Relaxed structures: Sn3S5Se

In Sn3S5Se, one S atom in 20 (site 5 of 5) was replaced by Cl or As. All runs used one cell of 36 atoms, in which the atoms and the lattice relaxed.

Sn3S5Se (P3m1), relaxed in PBE+D3(BJ) (VASP):
{"group": "P3m1", "cell": {"a": 3.695, "c": 17.63}, "sites": [["S", "1a", 0, 0, 0.0824], ["S", "1a", 0, 0, 0.7534], ["S", "1c", "2/3", "1/3", 0.2441], ["S", "1c", "2/3", "1/3", 0.5867], ["S", "1c", "2/3", "1/3", 0.9159], ["Se", "1a", 0, 0, 0.4204], ["Sn", "1b", "1/3", "2/3", 0.3278], ["Sn", "1b", "1/3", "2/3", 0.6702], ["Sn", "1b", "1/3", "2/3", 0.9992]]}

Cl substituting for S (site 5 of 5) in Sn3S5Se (P3m1), 1 in 20, relaxed in PBE+D3(BJ) (VASP):
{"group": "P3m1", "cell": {"a": 7.412, "c": 17.596}, "sites": [["Cl", "1a", 0, 0, 0.9127], ["S", "1a", 0, 0, 0.2471], ["S", "1b", "1/3", "2/3", 0.0919], ["S", "1b", "1/3", "2/3", 0.4139], ["S", "1b", "1/3", "2/3", 0.7545], ["S", "3d", 0.004, 0.502, 0.9171], ["S", "3d", 0.3307, 0.1653, 0.0833], ["S", "3d", 0.3328, 0.1664, 0.4143], ["S", "3d", 0.3341, 0.1671, 0.7545], ["S", "3d", 0.5007, 0.0013, 0.2473], ["Se", "1a", 0, 0, 0.5781], ["Se", "3d", 0.0002, 0.5001, 0.5778], ["Sn", "1c", "2/3", "1/3", 0.3313], ["Sn", "1c", "2/3", "1/3", 0.6702], ["Sn", "1c", "2/3", "1/3", 0.9983], ["Sn", "3d", 0.1666, 0.3331, 0.3306], ["Sn", "3d", 0.1668, 0.3335, 0.6706], ["Sn", "3d", 0.1733, 0.3466, 0.0053]]}

As substituting for S (site 5 of 5) in Sn3S5Se (P3m1), 1 in 20, spin-polarized, relaxed in PBE+D3(BJ) (VASP):
{"group": "P3m1", "cell": {"a": 7.406, "c": 17.523}, "sites": [["As", "1a", 0, 0, 0.9001], ["S", "1a", 0, 0, 0.2464], ["S", "1b", "1/3", "2/3", 0.0804], ["S", "1b", "1/3", "2/3", 0.4137], ["S", "1b", "1/3", "2/3", 0.7593], ["S", "3d", 0.0003, 0.5002, 0.2464], ["S", "3d", 0.3328, 0.1664, 0.7598], ["S", "3d", 0.3336, 0.1668, 0.4137], ["S", "3d", 0.3359, 0.1679, 0.0841], ["S", "3d", 0.5013, 0.0026, 0.9151], ["Se", "1a", 0, 0, 0.5824], ["Se", "3d", 0.001, 0.5005, 0.5821], ["Sn", "1c", "2/3", "1/3", 0.3295], ["Sn", "1c", "2/3", "1/3", 0.6745], ["Sn", "1c", "2/3", "1/3", 0.9995], ["Sn", "3d", 0.1657, 0.3313, 0.9983], ["Sn", "3d", 0.1667, 0.3333, 0.3298], ["Sn", "3d", 0.1667, 0.3335, 0.6754]]}
